Trigonal Ba2LaS3 from first principles

Ba2LaS3 was derived from Ca2LaS3 (P-3m1) by replacing Ca by Ba.

Structure relaxed by r2SCAN in our DFT code. Also run on that structure: RPA@r2SCAN (VASP). Relaxed separately: the hybrid HSE06 (our DFT code) and PBEsol (our DFT code).

Computing times, on virtual CPUs of a shared AMD EPYC server
Method | k-points | One run
r2SCAN (our DFT code) | 10×10×4 | 50 s on 1 CPU
PBEsol (our DFT code) | 10×10×4 | 32 s on 1 CPU
MS-B86bl (VASP) | 10×10×4 | not given
r2SCAN+SOC (our DFT code) | 10×10×4 | 92 s on 1 CPU
HSE06 (our DFT code) | 8×8×3 | 42 s on 4 CPUs
RPA@r2SCAN (VASP) | n/a | not given
One run is the wall time to compute the 6-atom cell from scratch, at fixed geometry with those k-points, plus any analysis of its bands, orbitals and charges, which differs between methods. The RPA's time for a cell covers about twenty starts of its program, on the primitive cell and several k-meshes, which count as one run.

The formation energy's elemental references include the S8 molecule. The RPA's numerical error is about 5 meV per atom in a crystal with a clear gap and 15 in one without, or at times three times that, so it doesn't resolve smaller differences. HSE06 tends to make a metal's bands too wide and its moments too large, so a GGA is often nearer to measurement. The density of states is a broadened average over interpolated bands, and can be 20% or more from the value at the Fermi level itself.

{"space_group": "P-3m1 (No. 164)", "abc_angstrom": [4.362, 4.362, 10.935], "angles": [90, 90, 120], "sites": [["S", "1b", 0, 0, 0.5], ["S", "2d", 0.6667, 0.3333, 0.1464], ["Ba", "2d", 0.3333, 0.6667, 0.3277], ["La", "1a", 0, 0, 0]]}

At 0 K, r2SCAN finds no imaginary vibration at the zone centre.

Property | Method and value
Formation energy (eV/atom) | r2SCAN gives −2.419, HSE06 gives −2.296, PBEsol gives −2.165, RPA@r2SCAN gives −2.406
Volume per atom (Å³) | r2SCAN gives 30.03, HSE06 gives 29.70, PBEsol gives 28.72
Bulk modulus (GPa) | HSE06 gives 56, PBEsol gives 59
Density of states at E_F (states/eV per atom) | r2SCAN gives 0.33, HSE06 gives 0.27, PBEsol gives 0.33
Shear modulus (GPa) | HSE06 gives 32, PBEsol gives 32
Debye temperature from elasticity (K) | HSE06 gives 279, PBEsol gives 277
Highest phonon at Γ (cm⁻¹) | r2SCAN gives 234, HSE06 gives 235, PBEsol gives 234

It has no band gap in r2SCAN. It has none in HSE06 either.